Relaxed structures from a DFT study of P on As's site in InAs (F-43m); neutral

They can include metastable forms, forms that only their symmetry keeps from distorting, and reference structures, such as a clean host or a free molecule. Many lattices were held, and may come from another functional.

A supercell with the defect (31 As, 32 In and 1 P atoms), relaxed in r2SCAN:
64
Lattice="0 12.2627 0 -12.2627 0 0 0 0 12.2627" pbc="T T T"
In -12.231 0.032 0.034
In -6.135 -0.001 0.001
In -9.23 3.032 0.033
In -3.064 3.064 0.001
In -6.137 6.125 0.002
In -0.001 6.128 0.001
In -9.199 9.199 0.001
In -3.061 9.201 0.002
P -10.728 1.534 1.531
As -4.598 1.534 1.532
As -7.675 4.588 1.53
As -1.521 4.588 1.534
As -10.73 7.665 1.532
As -4.597 7.665 1.532
As -7.674 10.742 1.534
As -1.521 10.742 1.53
In -9.231 0.032 3.033
In -12.23 3.032 3.033
In -3.064 0 3.066
In -6.135 3.065 3.066
In -9.199 6.128 3.066
In -3.061 6.125 3.066
In -6.137 9.201 3.065
In -0.001 9.199 3.066
As -7.675 1.532 4.587
As -1.521 1.536 4.586
As -10.731 4.588 4.586
As -4.598 4.598 4.597
As -7.665 7.665 4.596
As -1.531 7.665 4.597
As -10.727 10.742 4.587
As -4.598 10.732 4.596
In -6.137 0 6.127
In -0.001 0 6.13
In -9.199 3.065 6.13
In -3.061 3.064 6.127
In -6.133 6.13 6.132
In 0 6.126 6.127
In -9.199 9.202 6.127
In -3.067 9.196 6.132
As -10.73 1.534 7.663
As -4.597 1.534 7.663
As -7.665 4.598 7.663
As -1.531 4.599 7.664
As -10.729 7.665 7.663
As -4.598 7.665 7.664
As -7.665 10.732 7.663
As -1.531 10.732 7.663
In -9.199 0 9.2
In -3.061 0 9.203
In -6.137 3.064 9.203
In -0.001 3.065 9.201
In -9.199 6.125 9.203
In -3.067 6.131 9.198
In -6.133 9.197 9.198
In 0.001 9.201 9.203
As -7.674 1.536 10.74
As -1.521 1.531 10.74
As -10.727 4.588 10.74
As -4.597 4.598 10.73
As -7.665 7.665 10.73
As -1.531 7.665 10.73
As -10.731 10.742 10.74
As -4.598 10.732 10.73

A supercell with the defect (107 As, 108 In and 1 P atoms), relaxed in r2SCAN:
216
Lattice="0 18.3941 0 -18.3941 0 0 0 0 18.3941" pbc="T T T"
In -18.36 0.034 0.034
In -12.266 0 0
In -6.13 0.002 0.001
In -15.362 3.032 0.033
In -9.198 3.064 0.001
In -3.063 3.066 -0.001
In -12.271 6.123 0.001
In -6.13 6.13 0.001
In 0 6.128 0
In -15.33 9.196 0.001
In -9.199 9.195 0.001
In -3.064 9.196 0.001
In -12.264 12.264 0.001
In -6.129 12.265 0.001
In 0.002 12.264 0.001
In -15.328 15.332 -0.001
In -9.198 15.33 0.001
In -3.057 15.337 0.001
P -16.861 1.533 1.533
As -10.733 1.533 1.533
As -4.596 1.532 1.533
As -13.808 4.586 1.532
As -7.664 4.597 1.533
As -1.52 4.585 1.535
As -16.861 7.661 1.533
As -10.735 7.659 1.532
As -4.593 7.659 1.534
As -13.797 10.73 1.533
As -7.664 10.73 1.533
As -1.532 10.73 1.533
As -16.862 13.798 1.533
As -10.735 13.801 1.534
As -4.594 13.801 1.532
As -13.809 16.874 1.535
As -7.664 16.862 1.533
As -1.52 16.874 1.531
In -15.362 0.034 3.032
In -18.36 3.032 3.032
In -9.198 0.001 3.064
In -3.062 -0.001 3.066
In -12.266 3.066 3.066
In -6.13 3.064 3.064
In -15.328 6.128 3.066
In -9.198 6.13 3.065
In -3.057 6.123 3.064
In -12.264 9.196 3.064
In -6.129 9.195 3.065
In 0.002 9.196 3.064
In -15.33 12.264 3.064
In -9.199 12.265 3.065
In -3.064 12.264 3.065
In -12.271 15.337 3.064
In -6.13 15.33 3.064
In 0 15.332 3.066
As -13.809 1.531 4.586
As -7.664 1.533 4.598
As -1.52 1.534 4.586
As -16.863 4.585 4.586
As -10.732 4.598 4.598
As -4.597 4.596 4.597
As -13.797 7.663 4.598
As -7.664 7.663 4.597
As -1.531 7.662 4.597
As -16.861 10.73 4.598
As -10.731 10.73 4.597
As -4.598 10.73 4.597
As -13.798 13.797 4.597
As -7.665 13.797 4.597
As -1.533 13.797 4.598
As -16.86 16.874 4.586
As -10.732 16.863 4.597
As -4.597 16.862 4.598
In -12.271 0.002 6.123
In -6.13 0.001 6.13
In 0 0 6.128
In -15.328 3.066 6.128
In -9.198 3.065 6.13
In -3.057 3.064 6.123
In -12.263 6.132 6.131
In -6.13 6.13 6.129
In 0.002 6.123 6.123
In -15.329 9.196 6.13
In -9.197 9.197 6.13
In -3.064 9.196 6.13
In -12.264 12.264 6.129
In -6.131 12.263 6.13
In 0.001 12.264 6.13
In -15.33 15.337 6.123
In -9.198 15.33 6.13
In -3.066 15.329 6.131
As -16.862 1.533 7.662
As -10.735 1.531 7.659
As -4.594 1.534 7.659
As -13.796 4.598 7.663
As -7.664 4.597 7.663
As -1.531 4.597 7.662
As -16.863 7.659 7.659
As -10.73 7.664 7.664
As -4.598 7.663 7.664
As -13.797 10.73 7.663
As -7.664 10.73 7.664
As -1.532 10.73 7.663
As -16.86 13.801 7.659
As -10.731 13.796 7.664
As -4.599 13.795 7.664
As -13.797 16.863 7.663
As -7.665 16.862 7.663
As -1.532 16.862 7.663
In -15.33 0.002 9.196
In -9.199 0.001 9.195
In -3.064 0.001 9.196
In -12.264 3.065 9.196
In -6.129 3.065 9.195
In 0.002 3.065 9.196
In -15.329 6.131 9.196
In -9.197 6.13 9.197
In -3.064 6.13 9.196
In -12.264 9.197 9.197
In -6.131 9.197 9.196
In 0.001 9.195 9.195
In -15.329 12.265 9.195
In -9.197 12.263 9.196
In -3.064 12.263 9.197
In -12.264 15.33 9.196
In -6.131 15.33 9.197
In 0.001 15.33 9.196
As -13.797 1.533 10.73
As -7.664 1.533 10.73
As -1.532 1.533 10.73
As -16.861 4.598 10.73
As -10.731 4.597 10.73
As -4.598 4.597 10.73
As -13.797 7.663 10.73
As -7.664 7.664 10.73
As -1.532 7.663 10.73
As -16.861 10.73 10.73
As -10.731 10.73 10.73
As -4.598 10.73 10.73
As -13.797 13.797 10.73
As -7.664 13.796 10.73
As -1.532 13.797 10.73
As -16.861 16.862 10.73
As -10.731 16.862 10.73
As -4.598 16.862 10.73
In -12.264 0.001 12.264
In -6.129 0.001 12.265
In 0.002 0.002 12.264
In -15.33 3.065 12.264
In -9.199 3.065 12.265
In -3.064 3.065 12.264
In -12.264 6.13 12.264
In -6.131 6.13 12.263
In 0.001 6.13 12.264
In -15.329 9.195 12.265
In -9.197 9.197 12.263
In -3.064 9.197 12.263
In -12.264 12.263 12.263
In -6.131 12.263 12.263
In 0.001 12.265 12.265
In -15.329 15.33 12.264
In -9.197 15.33 12.263
In -3.064 15.33 12.264
As -16.861 1.533 13.799
As -10.735 1.534 13.801
As -4.593 1.531 13.801
As -13.797 4.597 13.798
As -7.664 4.597 13.797
As -1.532 4.598 13.797
As -16.86 7.659 13.801
As -10.731 7.663 13.797
As -4.599 7.664 13.796
As -13.797 10.73 13.797
As -7.664 10.73 13.796
As -1.532 10.73 13.797
As -16.863 13.801 13.801
As -10.73 13.796 13.796
As -4.598 13.796 13.797
As -13.797 16.862 13.797
As -7.664 16.862 13.797
As -1.531 16.863 13.797
In -15.328 0 15.332
In -9.198 0.001 15.33
In -3.057 0.002 15.337
In -12.271 3.064 15.337
In -6.13 3.065 15.329
In 0 3.066 15.332
In -15.33 6.123 15.337
In -9.198 6.13 15.33
In -3.065 6.132 15.328
In -12.264 9.196 15.33
In -6.131 9.197 15.329
In 0.001 9.196 15.33
In -15.329 12.264 15.329
In -9.197 12.263 15.329
In -3.064 12.264 15.33
In -12.263 15.329 15.328
In -6.13 15.33 15.33
In 0.001 15.337 15.337
As -13.808 1.534 16.874
As -7.664 1.533 16.862
As -1.52 1.531 16.874
As -16.86 4.586 16.874
As -10.732 4.596 16.863
As -4.597 4.598 16.862
As -13.797 7.662 16.863
As -7.664 7.663 16.863
As -1.532 7.663 16.862
As -16.861 10.73 16.862
As -10.731 10.73 16.863
As -4.598 10.73 16.863
As -13.796 13.797 16.862
As -7.664 13.797 16.863
As -1.531 13.797 16.863
As -16.863 16.874 16.874
As -10.731 16.862 16.862
As -4.597 16.863 16.863

A supercell with the defect (31 As, 32 In and 1 P atoms), relaxed in HSE06 with r2SCAN's correction to the forces for the k-mesh:
64
Lattice="0 12.2189 0 -12.2189 0 0 0 0 12.2189" pbc="T T T"
In -12.186 0.032 0.034
In -6.113 -0.001 0.001
In -9.197 3.022 0.032
In -3.054 3.053 0.001
In -6.115 6.104 0.002
In -0.001 6.105 0.002
In -9.165 9.165 0.001
In -3.049 9.169 0.002
P -10.69 1.529 1.526
As -4.582 1.528 1.527
As -7.647 4.572 1.525
As -1.516 4.571 1.529
As -10.692 7.637 1.527
As -4.581 7.637 1.526
As -7.648 10.703 1.528
As -1.515 10.704 1.525
In -9.198 0.032 3.022
In -12.186 3.021 3.022
In -3.053 0 3.055
In -6.114 3.054 3.056
In -9.166 6.106 3.055
In -3.05 6.103 3.054
In -6.115 9.169 3.053
In -0.001 9.166 3.055
As -7.648 1.526 4.571
As -1.515 1.53 4.57
As -10.693 4.571 4.571
As -4.582 4.581 4.58
As -7.637 7.637 4.58
As -1.526 7.637 4.581
As -10.689 10.704 4.57
As -4.582 10.693 4.58
In -6.115 0.001 6.105
In 0 0 6.108
In -9.166 3.054 6.109
In -3.05 3.053 6.104
In -6.111 6.109 6.11
In 0.001 6.104 6.105
In -9.166 9.169 6.104
In -3.055 9.164 6.11
As -10.692 1.528 7.637
As -4.581 1.528 7.636
As -7.637 4.582 7.636
As -1.526 4.582 7.636
As -10.69 7.638 7.636
As -4.582 7.638 7.636
As -7.637 10.694 7.636
As -1.526 10.693 7.636
In -9.166 0 9.167
In -3.05 0.001 9.17
In -6.115 3.053 9.17
In -0.001 3.054 9.168
In -9.166 6.104 9.17
In -3.055 6.109 9.165
In -6.111 9.164 9.165
In 0.001 9.169 9.17
As -7.647 1.53 10.701
As -1.516 1.526 10.703
As -10.689 4.572 10.702
As -4.581 4.582 10.692
As -7.637 7.637 10.692
As -1.525 7.637 10.692
As -10.692 10.703 10.702
As -4.581 10.693 10.692

A supercell with the defect (31 As, 32 In and 1 P atoms), relaxed in PBEsol with r2SCAN's correction to the forces for the k-mesh:
64
Lattice="0 12.2452 0 -12.2452 0 0 0 0 12.2452" pbc="T T T"
In -12.212 0.034 0.035
In -6.124 0 0
In -9.218 3.027 0.034
In -3.061 3.062 0.001
In -6.128 6.117 0.002
In -0.001 6.121 0.001
In -3.057 9.188 0.003
P -10.714 1.532 1.53
As -4.591 1.532 1.53
As -7.664 4.581 1.528
As -1.519 4.581 1.533
As -10.712 7.655 1.528
As -4.592 7.653 1.532
As -7.664 10.727 1.531
As -1.518 10.726 1.528
In -9.219 0.033 3.028
In -12.212 3.027 3.029
In -3.06 -0.001 3.061
In -6.125 3.06 3.062
In -9.185 6.121 3.061
In -3.057 6.117 3.062
In -12.243 9.185 3.061
In -6.13 9.189 3.06
As -7.666 1.53 4.58
As -1.519 1.532 4.58
As -10.716 4.582 4.58
As -4.591 4.59 4.591
As -7.654 7.653 4.591
As -1.528 7.655 4.59
As -10.711 10.727 4.581
As -4.593 10.717 4.59
In -6.13 0.002 6.117
In 0 0 6.122
In -9.185 3.062 6.122
In -3.056 3.058 6.118
In -6.124 6.12 6.123
In 0 6.117 6.118
In -9.186 9.188 6.118
In -3.062 9.185 6.121
As -4.591 7.654 7.65
As -10.714 1.532 7.653
As -4.592 1.53 7.653
As -7.654 4.591 7.655
As -1.529 4.591 7.652
As -10.715 7.654 7.654
As -7.653 10.715 7.652
As -1.529 10.716 7.653
In -9.184 0 9.185
In -3.056 0.001 9.191
In -6.128 3.059 9.19
In -0.001 3.061 9.187
In -9.186 6.117 9.191
In -3.062 6.122 9.183
In -6.121 9.183 9.182
In 0 9.189 9.191
As -7.664 1.533 10.725
As -1.519 1.53 10.727
As -10.712 4.581 10.726
As -4.592 4.592 10.714
As -7.652 7.654 10.714
As -1.53 7.653 10.715
As -10.716 10.728 10.725
As -4.591 10.715 10.715
In -9.183 9.186 12.243
